Relaxed structures from a DFT study of Ga on B's site in BAs (F-43m); neutral

They can include metastable forms, forms that only their symmetry keeps from distorting, and reference structures, such as a clean host or a free molecule. Many lattices were held, and may come from another functional.

A supercell with the defect (32 As, 31 B and 1 Ga atoms), relaxed in r2SCAN:
64
Lattice="0 9.573 0 -9.573 0 0 0 0 9.573" pbc="T T T"
B -4.786 0.001 -0.001
B -7.142 2.431 0.006
B -4.786 4.787 -0.001
B 0.001 4.787 -0.001
B -2.429 7.144 0.006
As -3.592 1.194 1.196
As -5.964 3.609 1.195
As -1.196 3.59 1.196
As -8.379 5.981 1.196
As -3.611 5.962 1.195
As -5.983 8.377 1.196
As -8.253 1.32 1.321
As -1.321 8.252 1.321
B -7.142 0.007 2.429
B -9.566 2.431 2.429
B -4.783 2.394 2.393
B -7.179 4.79 2.393
B -2.393 4.785 2.393
B -0.006 7.144 2.429
B -4.788 7.18 2.393
B -2.429 9.567 2.429
As -5.964 1.194 3.611
As -1.196 1.194 3.592
As -8.379 3.609 3.611
As -3.59 3.588 3.59
As -5.985 5.983 3.59
As -1.195 5.962 3.611
As -8.379 8.377 3.592
As -3.611 8.378 3.611
B -4.786 0.001 4.786
B 0.001 0.001 4.786
B -7.179 2.394 4.788
B -2.393 2.394 4.783
B -4.786 4.787 4.786
B 0.001 4.787 4.786
B -7.179 7.18 4.783
B -2.393 7.18 4.788
As -8.379 1.194 5.983
As -3.611 1.194 5.964
As -5.985 3.588 5.985
As -1.195 3.609 5.964
As -8.379 5.962 5.964
As -3.59 5.983 5.985
As -5.964 8.378 5.964
As -1.196 8.377 5.983
B -2.429 0.007 7.142
B -0.006 2.431 7.142
B -9.566 7.144 7.142
B -7.142 9.567 7.142
B -4.788 2.394 7.179
B -7.179 4.785 7.179
B -2.393 4.79 7.179
B -4.783 7.18 7.179
As -1.321 1.32 8.253
As -8.253 8.252 8.253
As -5.983 1.194 8.379
As -8.379 3.59 8.379
As -3.611 3.609 8.379
As -5.964 5.962 8.379
As -1.196 5.981 8.379
As -3.592 8.377 8.379
Ga 0.001 0.001 9.572
B -2.429 2.431 9.566
B -7.142 7.144 9.566

A supercell with the defect (108 As, 107 B and 1 Ga atoms), relaxed in r2SCAN:
216
Lattice="0 14.3596 0 -14.3596 0 0 0 0 14.3596" pbc="T T T"
B -9.568 0 0
B -4.791 0 0
Ga -0.001 -0.001 0.001
B -11.923 2.437 0.006
B -7.18 2.395 0
B -9.555 4.805 0
B -4.805 4.805 -0.001
B 0 4.792 0
B -11.964 7.18 0
B -7.18 7.18 0
B -2.395 7.18 0
B -9.554 9.555 -0.001
B -4.805 9.555 0
B 0 9.568 0
B -2.437 11.923 0.007
B -7.18 11.965 0
As -8.374 1.198 1.198
As -3.595 1.196 1.196
As -10.739 3.621 1.197
As -5.986 3.593 1.198
As -1.196 3.595 1.196
As -13.162 5.985 1.198
As -8.369 5.991 1.198
As -3.593 5.986 1.197
As -10.767 8.374 1.198
As -5.991 8.368 1.198
As -1.198 8.374 1.198
As -3.621 10.738 1.198
As -13.164 10.764 1.196
As -8.374 10.766 1.197
As -10.765 13.164 1.196
As -5.986 13.161 1.198
As -13.034 1.325 1.325
As -1.327 13.033 1.327
B -11.922 0.008 2.437
B -7.18 0 2.395
B -14.352 2.437 2.437
B -9.565 2.398 2.397
B -4.788 2.394 2.393
B -11.962 4.795 2.397
B -7.179 4.789 2.395
B -2.393 4.789 2.393
B -9.57 7.181 2.395
B -4.789 7.179 2.395
B 0 7.18 2.395
B -11.966 9.572 2.393
B -7.18 9.571 2.395
B -2.397 9.565 2.397
B -0.007 11.923 2.437
B -9.571 11.966 2.393
B -4.795 11.962 2.397
B -2.437 14.352 2.437
As -10.739 1.197 3.621
As -5.986 1.197 3.593
As -1.196 1.196 3.595
As -13.162 3.621 3.621
As -8.372 3.593 3.594
As -3.59 3.589 3.59
As -10.766 5.987 3.594
As -5.983 5.983 3.592
As -1.197 5.986 3.593
As -13.163 8.374 3.593
As -8.377 8.377 3.592
As -3.594 8.372 3.594
As -1.198 10.738 3.621
As -10.77 10.77 3.59
As -5.988 10.766 3.594
As -13.164 13.164 3.595
As -8.374 13.162 3.593
As -3.621 13.162 3.621
B -9.554 0.001 4.804
B -4.805 0 4.805
B 0 0 4.791
B -11.962 2.398 4.795
B -7.179 2.395 4.789
B -2.393 2.394 4.788
B -9.571 4.788 4.788
B -4.786 4.787 4.786
B 0.001 4.805 4.805
B -11.964 7.181 4.789
B -7.18 7.18 4.787
B -2.395 7.179 4.789
B -9.573 9.573 4.786
B -4.788 9.572 4.788
B 0 9.555 4.805
B -11.966 11.966 4.788
B -7.18 11.965 4.789
B -2.397 11.962 4.795
As -13.162 1.198 5.986
As -8.369 1.197 5.991
As -3.593 1.197 5.986
As -10.766 3.593 5.988
As -5.983 3.591 5.983
As -1.198 3.593 5.986
As -13.162 5.991 5.991
As -8.376 5.984 5.984
As -3.592 5.983 5.983
As -10.768 8.377 5.983
As -5.984 8.375 5.984
As -1.198 8.368 5.991
As -13.163 10.766 5.986
As -8.377 10.768 5.983
As -3.594 10.766 5.988
As -10.767 13.162 5.986
As -5.991 13.162 5.991
As -1.198 13.161 5.986
B -11.964 0 7.18
B -7.18 0 7.18
B -2.395 0 7.18
B -9.57 2.395 7.181
B -4.789 2.395 7.179
B 0 2.395 7.18
B -11.964 4.789 7.181
B -7.18 4.787 7.18
B -2.395 4.789 7.179
B -9.572 7.18 7.18
B -4.787 7.18 7.18
B 0 7.18 7.18
B -11.964 9.571 7.179
B -7.18 9.573 7.18
B -2.395 9.571 7.18
B -9.57 11.965 7.179
B -4.789 11.965 7.18
B 0 11.965 7.18
As -10.767 1.197 8.374
As -5.991 1.197 8.369
As -1.198 1.198 8.374
As -13.163 3.593 8.374
As -8.377 3.591 8.377
As -3.594 3.593 8.372
As -10.768 5.983 8.377
As -5.984 5.984 8.376
As -1.198 5.991 8.369
As -13.162 8.368 8.369
As -8.376 8.375 8.376
As -3.592 8.377 8.377
As -10.766 10.766 8.372
As -5.983 10.768 8.377
As -1.197 10.766 8.374
As -13.162 13.161 8.374
As -8.369 13.162 8.369
As -3.593 13.162 8.374
B -9.555 0 9.555
B -4.805 0.001 9.554
B 0 0 9.568
B -11.966 2.394 9.571
B -7.181 2.395 9.57
B -2.397 2.398 9.565
B -9.573 4.787 9.573
B -4.788 4.788 9.571
B 0 4.805 9.555
B -11.964 7.179 9.57
B -7.18 7.18 9.572
B -2.395 7.181 9.57
B -9.571 9.572 9.571
B -4.786 9.573 9.573
B 0.001 9.555 9.554
B -11.962 11.962 9.565
B -7.179 11.965 9.57
B -2.393 11.966 9.571
As -3.621 1.197 10.739
As -1.197 3.621 10.739
As -13.162 10.738 10.739
As -10.739 13.162 10.739
As -13.164 1.196 10.765
As -8.374 1.197 10.767
As -10.77 3.589 10.77
As -5.988 3.593 10.766
As -13.163 5.985 10.767
As -8.377 5.983 10.768
As -3.594 5.987 10.766
As -10.766 8.372 10.766
As -5.983 8.377 10.768
As -1.198 8.374 10.767
As -8.372 10.766 10.766
As -3.59 10.77 10.77
As -5.986 13.162 10.767
As -1.196 13.164 10.765
B -2.437 0.008 11.922
B -0.006 2.437 11.923
B -14.352 11.923 11.922
B -11.923 14.353 11.923
B -7.18 0 11.964
B -9.571 2.394 11.966
B -4.795 2.398 11.962
B -11.966 4.789 11.966
B -7.181 4.789 11.964
B -2.397 4.795 11.962
B -9.57 7.179 11.964
B -4.789 7.181 11.964
B 0 7.18 11.964
B -11.962 9.565 11.962
B -7.179 9.571 11.964
B -2.393 9.572 11.966
B -9.565 11.962 11.962
B -4.788 11.966 11.966
As -1.325 1.325 13.034
As -13.034 13.035 13.034
As -10.765 1.196 13.164
As -5.986 1.198 13.162
As -13.164 3.595 13.164
As -8.374 3.593 13.163
As -3.621 3.621 13.162
As -10.767 5.985 13.163
As -5.991 5.991 13.162
As -1.198 5.985 13.162
As -13.162 8.374 13.162
As -8.369 8.368 13.162
As -3.593 8.374 13.163
As -10.739 10.738 13.162
As -5.986 10.766 13.163
As -1.196 10.764 13.164
As -8.374 13.161 13.162
As -3.595 13.164 13.164
B -2.437 2.437 14.352
B -11.922 11.923 14.352

A supercell with the defect (32 As, 31 B and 1 Ga atoms), relaxed in HSE06 with r2SCAN's correction to the forces for the k-mesh:
64
Lattice="0 9.5368 0 -9.5368 0 0 0 0 9.5368" pbc="T T T"
B -7.114 2.423 0.004
B -2.421 7.116 0.004
As -3.578 1.19 1.192
As -5.941 3.596 1.191
As -1.192 3.577 1.192
As -3.598 5.939 1.191
As -8.347 5.958 1.192
As -5.96 8.345 1.192
As -8.219 1.318 1.32
As -1.32 8.217 1.32
B -7.114 0.006 2.421
B -9.53 2.423 2.421
B -4.765 2.385 2.383
B -7.151 4.772 2.383
B -2.383 4.767 2.383
B -0.004 7.116 2.421
B -4.77 7.153 2.383
B -2.421 9.532 2.421
As -5.941 1.189 3.598
As -1.192 1.19 3.578
As -8.348 3.596 3.598
As -3.576 3.574 3.576
As -1.191 5.939 3.598
As -5.963 5.961 3.576
As -8.347 8.345 3.578
As -3.598 8.346 3.598
B -9.536 0.001 4.767
B -4.767 0.001 4.767
B -7.151 2.385 4.77
B -2.383 2.385 4.765
B -9.536 4.769 4.767
B -4.767 4.77 4.767
B -7.151 7.153 4.765
B -2.383 7.153 4.77
As -3.598 1.189 5.941
As -1.191 3.596 5.941
As -8.348 5.939 5.941
As -5.941 8.346 5.941
As -8.347 1.19 5.96
As -5.962 3.574 5.962
As -3.576 5.961 5.963
As -1.192 8.345 5.96
B -2.421 0.006 7.114
B -0.004 2.423 7.114
B -9.53 7.116 7.114
B -7.114 9.532 7.114
B -4.77 2.385 7.151
B -7.151 4.767 7.151
B -2.383 4.772 7.151
B -4.765 7.153 7.151
As -1.321 1.318 8.219
As -8.218 8.216 8.218
As -5.96 1.19 8.347
As -8.347 3.576 8.347
As -3.598 3.596 8.348
As -5.941 5.939 8.348
As -1.192 5.958 8.347
As -3.578 8.345 8.347
Ga -9.536 0.001 9.535
B -4.767 0.001 9.536
B -2.421 2.423 9.53
B -9.536 4.769 9.536
B -4.767 4.769 9.536
B -7.114 7.116 9.53

A supercell with the defect (32 As, 31 B and 1 Ga atoms), relaxed in PBEsol with r2SCAN's correction to the forces for the k-mesh:
64
Lattice="0 9.5552 0 -9.5552 0 0 0 0 9.5552" pbc="T T T"
B -4.777 0.001 -0.001
Ga 0 0 -0.001
B -7.128 2.427 0.003
B 0.001 4.778 -0.001
B -2.425 7.13 0.004
As -3.585 1.192 1.194
As -5.953 3.603 1.193
As -1.194 3.583 1.194
As -8.363 5.97 1.194
As -3.604 5.951 1.193
As -5.972 8.361 1.194
As -8.235 1.32 1.322
As -1.323 8.232 1.323
B -7.128 0.006 2.425
B -9.55 2.427 2.425
B -4.774 2.39 2.388
B -7.165 4.781 2.388
B -2.388 4.776 2.388
B -0.004 7.13 2.425
B -4.779 7.167 2.388
B -2.425 9.552 2.425
As -5.953 1.191 3.604
As -1.194 1.192 3.585
As -8.364 3.602 3.604
As -3.583 3.581 3.583
As -5.974 5.972 3.583
As -1.193 5.951 3.605
As -8.363 8.361 3.585
As -3.604 8.362 3.604
B -4.777 0.001 4.776
B 0.001 0.001 4.777
B -7.165 2.39 4.779
B -2.388 2.39 4.774
B -4.777 4.779 4.777
B 0.001 4.779 4.777
B -7.165 7.167 4.774
B -2.388 7.167 4.779
As -8.363 1.192 5.972
As -3.604 1.191 5.953
As -5.974 3.581 5.974
As -1.193 3.603 5.953
As -8.364 5.951 5.953
As -3.583 5.972 5.974
As -5.953 8.362 5.953
As -1.194 8.361 5.972
B -2.425 0.006 7.128
B -0.003 2.427 7.128
B -9.55 7.13 7.128
B -7.128 9.552 7.128
B -4.779 2.39 7.165
B -7.165 4.776 7.165
B -2.388 4.781 7.165
B -4.774 7.167 7.165
As -1.322 1.321 8.235
As -8.234 8.233 8.235
As -5.972 1.192 8.363
As -8.363 3.583 8.363
As -3.604 3.603 8.364
As -5.953 5.951 8.364
As -1.194 5.97 8.363
As -3.585 8.361 8.363
B -2.425 2.427 9.55
B -7.128 7.13 9.55
B -4.777 4.779 9.554
